Relaxed structures: In8PAs3Sb4

In In8PAs3Sb4, one In atom in 16 (site 8 of 8) was replaced by Mg, Si or Sn. All runs used one cell of 32 atoms, in which the atoms and the lattice relaxed.

In8PAs3Sb4 (Pmm2), relaxed in r2SCAN+D3(BJ)-ATM:
{"group": "Pmm2", "cell": {"a": 4.452, "b": 4.452, "c": 25.019}, "sites": [["As", "1b", 0, 0.5, 0.3899], ["As", "1b", 0, 0.5, 0.6235], ["As", "1c", 0.5, 0, 0.5068], ["In", "1a", 0, 0, 0.0609], ["In", "1a", 0, 0, 0.3313], ["In", "1a", 0, 0, 0.5652], ["In", "1a", 0, 0, 0.7907], ["In", "1d", 0.5, 0.5, 0.1962], ["In", "1d", 0.5, 0.5, 0.4485], ["In", "1d", 0.5, 0.5, 0.6816], ["In", "1d", 0.5, 0.5, 0.9256], ["P", "1c", 0.5, 0, 0.7361], ["Sb", "1b", 0, 0.5, 0.1285], ["Sb", "1b", 0, 0.5, 0.8583], ["Sb", "1c", 0.5, 0, 0.2636], ["Sb", "1c", 0.5, 0, 0.9933]]}

Mg substituting for In (site 8 of 8) in In8PAs3Sb4 (Pmm2), 1 in 16, spin-polarized, relaxed in r2SCAN:
32
Lattice="-4.4157 4.4467 0 4.4157 4.4467 0 0 -4.4467 -25.4424" pbc="T T T"
Sb -0.01 0 -25.284
Sb 0.01 4.447 -25.284
Mg -2.208 0 -23.547
In 2.208 0 -23.487
Sb -2.208 2.174 -21.846
Sb 2.208 2.273 -21.846
In 0 -2.223 -20.113
In 0 2.223 -20.113
P -0.007 0 -18.72
P 0.007 4.447 -18.72
In -2.208 0 -17.329
In 2.208 0 -17.342
As -2.208 2.226 -15.858
As 2.208 2.22 -15.858
In 0 -2.223 -14.378
In 0 2.223 -14.378
As -0.001 0 -12.895
As 0.001 4.447 -12.895
In -2.208 4.447 -11.415
In 2.208 4.447 -11.412
As -2.208 2.225 -9.924
As 2.208 2.222 -9.924
In 0 2.223 -8.434
In 0 6.67 -8.434
Sb -0.006 0 -6.717
Sb 0.006 4.447 -6.717
In -2.208 4.447 -5.011
In 2.208 4.447 -4.989
Sb -2.208 2.234 -3.288
Sb 2.208 2.213 -3.288
In 0 2.223 -1.536
In 0 6.67 -1.536

Mg substituting for In (site 8 of 8) in In8PAs3Sb4 (Pmm2), 1 in 16, spin-polarized, relaxed in PBEsol:
32
Lattice="-4.3957 4.4218 0 4.3957 4.4218 0 0 -4.4218 -25.3514" pbc="T T T"
Sb 0.001 0 -25.195
Sb -0.001 4.422 -25.195
Mg -2.198 0 -23.48
In 2.198 0 -23.398
Sb -2.198 2.157 -21.764
Sb 2.198 2.265 -21.764
In 0 -2.211 -20.035
In 0 2.211 -20.035
P -0.007 0 -18.655
P 0.007 4.422 -18.655
In -2.198 0 -17.27
In 2.198 0 -17.285
As -2.198 2.214 -15.804
As 2.198 2.207 -15.804
In 0 -2.211 -14.328
In 0 2.211 -14.328
As -0.002 0 -12.849
As 0.002 4.422 -12.849
In -2.198 4.422 -11.374
In 2.198 4.422 -11.368
As -2.198 2.213 -9.885
As 2.198 2.209 -9.885
In 0 2.211 -8.403
In 0 6.633 -8.403
Sb -0.01 0 -6.69
Sb 0.01 4.422 -6.69
In -2.198 4.422 -5
In 2.198 4.422 -4.964
Sb -2.198 2.227 -3.275
Sb 2.198 2.195 -3.275
In 0 2.211 -1.535
In 0 6.633 -1.535

Si substituting for In (site 8 of 8) in In8PAs3Sb4 (Pmm2), 1 in 16, relaxed in r2SCAN:
32
Lattice="-4.4556 4.4631 0 4.4556 4.4631 0 0 -4.4631 -25.0336" pbc="T T T"
Sb -4.334 0 -24.749
Sb -0.122 0 -24.749
Si -2.228 0 -23.163
In 2.228 0 -23.176
Sb -2.228 2.12 -21.604
Sb 2.228 2.343 -21.604
In 0 -2.232 -19.855
In 0 2.232 -19.855
P 0.024 0 -18.505
P -0.024 4.463 -18.505
In -2.228 0 -17.131
In 2.228 0 -17.093
As -2.228 2.222 -15.654
As 2.228 2.241 -15.654
In 0 -2.232 -14.173
In 0 2.232 -14.173
As 0.005 0 -12.703
As -0.005 4.463 -12.703
In -2.228 4.463 -11.22
In 2.228 4.463 -11.234
As -2.228 2.226 -9.749
As 2.228 2.237 -9.749
In 0 2.232 -8.27
In 0 6.695 -8.27
Sb 0.028 0 -6.557
Sb -0.028 4.463 -6.557
In 2.228 4.463 -4.913
In -2.228 4.463 -4.816
Sb -2.228 2.188 -3.144
Sb 2.228 2.275 -3.144
In 0 2.232 -1.45
In 0 6.695 -1.45

Si substituting for In (site 8 of 8) in In8PAs3Sb4 (Pmm2), 1 in 16, relaxed in PBEsol:
32
Lattice="-4.4351 4.4423 0 4.4351 4.4423 0 0 -4.4423 -24.8965" pbc="T T T"
Sb -4.309 0 -24.612
Sb -0.126 0 -24.612
In 2.218 0 -23.052
Si -2.218 0 -23.032
Sb -2.218 2.11 -21.485
Sb 2.218 2.332 -21.485
In 0 -2.221 -19.746
In 0 2.221 -19.746
P 0.026 0 -18.407
P -0.026 4.442 -18.407
In -2.218 0 -17.049
In 2.218 0 -17.003
As -2.218 2.21 -15.574
As 2.218 2.233 -15.574
In 0 -2.221 -14.099
In 0 2.221 -14.099
As 0.006 0 -12.635
As -0.006 4.442 -12.635
In -2.218 4.442 -11.155
In 2.218 4.442 -11.174
As -2.218 2.213 -9.692
As 2.218 2.229 -9.692
In 0 2.221 -8.221
In 0 6.663 -8.221
Sb 0.036 0 -6.517
Sb -0.036 4.442 -6.517
In 2.218 4.442 -4.896
In -2.218 4.442 -4.773
Sb -2.218 2.169 -3.124
Sb 2.218 2.274 -3.124
In 0 2.221 -1.44
In 0 6.663 -1.44

Sn substituting for In (site 8 of 8) in In8PAs3Sb4 (Pmm2), 1 in 16, relaxed in r2SCAN:
32
Lattice="-4.4782 4.4863 0 4.4782 4.4863 0 0 -4.4863 -25.2169" pbc="T T T"
Sb 0.025 0 -25.082
Sb 4.453 0 -25.082
Sn -2.239 0 -23.338
In 2.239 0 -23.336
Sb 2.239 2.221 -21.611
Sb -2.239 2.266 -21.611
In 0 -2.243 -19.878
In 0 2.243 -19.878
P 0 0 -18.537
P 0 4.486 -18.537
In -2.239 0 -17.155
In 2.239 0 -17.156
As -2.239 2.243 -15.707
As 2.239 2.243 -15.707
In 0 -2.243 -14.236
In 0 2.243 -14.236
As 0 0 -12.775
As 0 4.486 -12.775
In -2.239 4.486 -11.31
In 2.239 4.486 -11.309
As -2.239 2.243 -9.841
As 2.239 2.243 -9.841
In 0 2.243 -8.371
In 0 6.729 -8.371
Sb 0.002 0 -6.667
Sb -0.002 4.486 -6.667
In -2.239 4.486 -4.982
In 2.239 4.486 -4.984
Sb -2.239 2.242 -3.271
Sb 2.239 2.245 -3.271
In 0 2.243 -1.584
In 0 6.729 -1.584

Sn substituting for In (site 8 of 8) in In8PAs3Sb4 (Pmm2), 1 in 16, relaxed in PBEsol:
32
Lattice="-4.4583 4.4661 0 4.4583 4.4661 0 0 -4.4661 -25.0682" pbc="T T T"
Sb 0.024 0 -24.931
Sb 4.435 0 -24.931
Sn -2.229 0 -23.198
In 2.229 0 -23.198
Sb 2.229 2.211 -21.483
Sb -2.229 2.255 -21.483
In 0 -2.233 -19.76
In 0 2.233 -19.76
P 0.002 0 -18.433
P -0.002 4.466 -18.433
In -2.229 0 -17.064
In 2.229 0 -17.062
As -2.229 2.232 -15.621
As 2.229 2.234 -15.621
In 0 -2.233 -14.156
In 0 2.233 -14.156
As 0 0 -12.702
As 0 4.466 -12.702
In -2.229 4.466 -11.241
In 2.229 4.466 -11.242
As -2.229 2.233 -9.78
As 2.229 2.233 -9.78
In 0 2.233 -8.318
In 0 6.699 -8.318
Sb 0.002 0 -6.623
Sb -0.002 4.466 -6.623
In 2.229 4.466 -4.951
In -2.229 4.466 -4.948
Sb -2.229 2.23 -3.248
Sb 2.229 2.236 -3.248
In 0 2.233 -1.571
In 0 6.699 -1.571

Sn substituting for In (site 8 of 8) in In8PAs3Sb4 (Pmm2), 1 in 16, relaxed in r2SCAN+D3(BJ)-ATM:
32
Lattice="-4.461 4.4674 0 4.461 4.4674 0 0 -4.4674 -25.1051" pbc="T T T"
Sb 0.028 0 -24.969
Sb 4.433 0 -24.969
Sn -2.23 0 -23.236
In 2.23 0 -23.228
Sb 2.23 2.213 -21.511
Sb -2.23 2.254 -21.511
In 0 -2.234 -19.786
In 0 2.234 -19.786
P 0 0 -18.453
P 0 4.467 -18.453
In -2.23 0 -17.078
In 2.23 0 -17.08
As -2.23 2.234 -15.637
As 2.23 2.234 -15.637
In 0 -2.234 -14.174
In 0 2.234 -14.174
As 0 0 -12.72
As 0 4.467 -12.72
In -2.23 4.467 -11.261
In 2.23 4.467 -11.261
As -2.23 2.234 -9.799
As 2.23 2.234 -9.799
In 0 2.234 -8.337
In 0 6.701 -8.337
Sb 0.002 0 -6.64
Sb -0.002 4.467 -6.64
In -2.23 4.467 -4.961
In 2.23 4.467 -4.964
Sb -2.23 2.232 -3.257
Sb 2.23 2.235 -3.257
In 0 2.234 -1.577
In 0 6.701 -1.577
